Relaxed structures: TiVC2

Shear strain was applied to TiVC2 between [1-100] and [0001]. The strain is the decrease of the right angle between them, in hundredths of a radian. Indices refer to the conventional cell of the ordered crystal (R-3m). On the cubic axes of the simpler crystal in which Ti and V aren't told apart, [0001] is of the type <111> and [1-100] is of the type <211>. Only the atoms relaxed in the strained cells.

TiVC2 (R-3m), +1.12% shear strain between [1-100] and [0001], relaxed in PBE (VASP):
{"group": "C2/m", "cell": {"a": 5.189, "b": 2.996, "c": 5.183, "beta": 108.85}, "sites": [["C", "4i", 0.247, 0.5, 0.2408], ["Ti", "2d", 0, 0.5, 0.5], ["V", "2a", 0, 0, 0]]}

TiVC2 (R-3m), +2.25% shear strain between [1-100] and [0001], relaxed in PBE (VASP):
{"group": "C2/m", "cell": {"a": 5.19, "b": 2.996, "c": 5.165, "beta": 108.27}, "sites": [["C", "4i", 0.247, 0.5, 0.2408], ["Ti", "2d", 0, 0.5, 0.5], ["V", "2a", 0, 0, 0]]}

TiVC2 (R-3m), +3.38% shear strain between [1-100] and [0001], relaxed in PBE (VASP):
{"group": "C2/m", "cell": {"a": 5.19, "b": 2.996, "c": 5.147, "beta": 107.69}, "sites": [["C", "4i", 0.2471, 0.5, 0.2408], ["Ti", "2d", 0, 0.5, 0.5], ["V", "2a", 0, 0, 0]]}
